Computed properties of Mn4Co2SnSi (P-4m2)

This crystal was derived from Mn2CoGe (F-43m) by replacing 50% of the Ge by Si in an ordered pattern, then replacing Ge by Sn.

VASP relaxed the cell in PBEsol, with PBE PAW potentials (Si, Mn_pv, Co, Sn_d), a 500 eV cutoff, Gaussian smearing of 0.1 eV. That geometry also served for r2SCAN (GPAW). A copy was also relaxed with the machine-learned potential PET-OMat-S.

Computing times, on virtual CPUs of a shared Intel Xeon server
Method | k-points | One run
PBEsol (VASP) | 9×9×7 | not given
r2SCAN (GPAW) | 9×9×7 | 8 min on 8 CPUs
PET-OMat-S | n/a | under 1 s on 1 CPU
PBEsol+DMFT (w2dynamics) | 12×12×8 | not given
One run is the wall time to compute the 8-atom cell from scratch, at fixed geometry with those k-points, plus any analysis of its bands, orbitals and charges, which differs between methods. DMFT's k-points and times are for primitive cells, which can have fewer atoms, and one run covers its bands and all the iterations of its loop.

The formation energy's elemental references include antiferromagnetic fcc Mn. The density of states is a broadened average over interpolated bands, and can be 20% or more from the value at the Fermi level itself. The spins were started parallel, and another order may lie lower.

{"space_group": "P-4m2 (No. 115)", "abc_angstrom": [4.01, 4.01, 5.864], "angles": [90, 90, 90], "sites": [["Mn", "2g", 0, 0.5, 0.2244], ["Mn", "1c", 0.5, 0.5, 0.5], ["Mn", "1a", 0, 0, 0], ["Co", "2g", 0.5, 0, 0.2297], ["Si", "1b", 0.5, 0.5, 0], ["Sn", "1d", 0, 0, 0.5]]}

At 0 K, PET-OMat-S finds no imaginary vibration in a supercell of 64 atoms.

Property | Method and value
Formation energy (eV/atom) | PET-OMat-S gives −0.169
Spin moment per atom (μB) | r2SCAN gives 1.74
Volume per atom (Å³) | PET-OMat-S gives 12.27
Bulk modulus (GPa) | PET-OMat-S gives 194
Density of states at E_F (states/eV per atom) | r2SCAN gives 0.90

Dynamical mean-field theory (PBEsol+DMFT in w2dynamics; U = 7.3 eV and J = 0.88 eV on Co d; U = 6 eV and J = 0.76 eV on Mn d) describes the paramagnet at 600 K. Such results depend on U and J. The paramagnet is a bad metal, in which d electrons of Mn scatter too strongly to form quasiparticles, so it has no mass enhancement. It has unscreened d moments of up to 3.1 μB.